Tetragonal Ba2Ni3PdP8 from first principles

Ba2Ni3PdP8 was built from BaPd2P4 (I4/mmm) by replacing 75% of the Pd by Ni in an ordered pattern.

Method
Our DFT code relaxed the cell in r2SCAN, with our DFT code's soft PAW datasets, plane waves to 500 eV, Gaussian smearing of 0.1 eV. A copy was also relaxed with the hybrid HSE06 (our DFT code), PBEsol (our DFT code) and the hybrid HISS+SOC (our DFT code).

Computing times, on virtual CPUs of a shared AMD EPYC server
Method | k-points | One run
r2SCAN (our DFT code) | 5×4×4 | 91 s on 1 CPU
r2SCAN (VASP) | 5×4×4 | not given
PBEsol (our DFT code) | 5×4×4 | 58 s on 1 CPU
OFR2 (VASP) | 5×4×4 | not given
r2SCAN (our DFT code, second run) | 5×4×4 | 59 s on 1 CPU
HSE06 (our DFT code) | 5×4×4 | 2.3 min on 4 CPUs
HISS+SOC (our DFT code) | 5×4×4 | 7.2 min on 16 CPUs
PBEsol+DMFT (w2dynamics) | 6×6×6 | not given
One run is the wall time to compute the 14-atom cell from scratch, at fixed geometry with those k-points, plus any analysis of its bands, orbitals and charges, which differs between methods. DMFT's k-points and times are for primitive cells, which can have fewer atoms, and one run covers its bands and all the iterations of its loop.

The properties listed below are for a state with no moment on Ni. The formation energy's elemental references include orthorhombic P. HSE06 tends to make a metal's bands too wide and its moments too large, so a GGA is often nearer to measurement. HISS+SOC tends to make a metal's bands too wide and its moments too large, so a GGA is often nearer to measurement. HISS is a doubly range-separated hybrid on PBE, with exact exchange only at middle range. The density of states is a broadened average over interpolated bands, and can be 20% or more from the value at the Fermi level itself. A review of the runs doubts the density of states from r2SCAN (our DFT code) and r2SCAN (our DFT code, second run), as the k-mesh, or the interpolation on it, may be too coarse.

Structure
Tetragonal, P-4m2 (No. 115), with a = 6.575 Å, c = 5.860 Å
P 4k (1/2, 0.235, 0.270), 4j (0.254, 0, 0.256)
Ni 1c (1/2, 1/2, 1/2), 1a (0, 0, 0), 1d (0, 0, 1/2)
Pd 1b (1/2, 1/2, 0)
Ba 2g (0, 1/2, 0.239)

Stability
At 0 K, PBEsol finds it unstable against strain.

Properties
Method | Formation energy (eV/atom) | Volume per atom (Å³) | Density of states within 0.4 eV of E_F (states/eV per atom)
r2SCAN | −0.757 | 18.10 | 0.33
HSE06 | −0.738 | 17.93 | 0.24
PBEsol | −0.747 | 17.70 | 0.34
HISS+SOC | n/a | 17.73 | 0.22

It has no band gap in r2SCAN, and the states at the Fermi level are mainly P p and Ni d. It has none in HSE06 or HISS+SOC either. With 7×6×6 k-points in place of 5×4×4, r2SCAN gives a density of states within 0.4 eV of E_F of 0.37 states/eV per atom. Dynamical mean-field theory (PBEsol+DMFT in w2dynamics; U = 8.5 eV and J = 0.93 eV on Ni d; a static U of 2 eV on P p) describes the paramagnet at 600 K. Such results depend on U and J, and some true Mott insulators stay metals. The paramagnet is a Fermi liquid. It has a mass enhancement of 1.1 and no large unscreened d moment.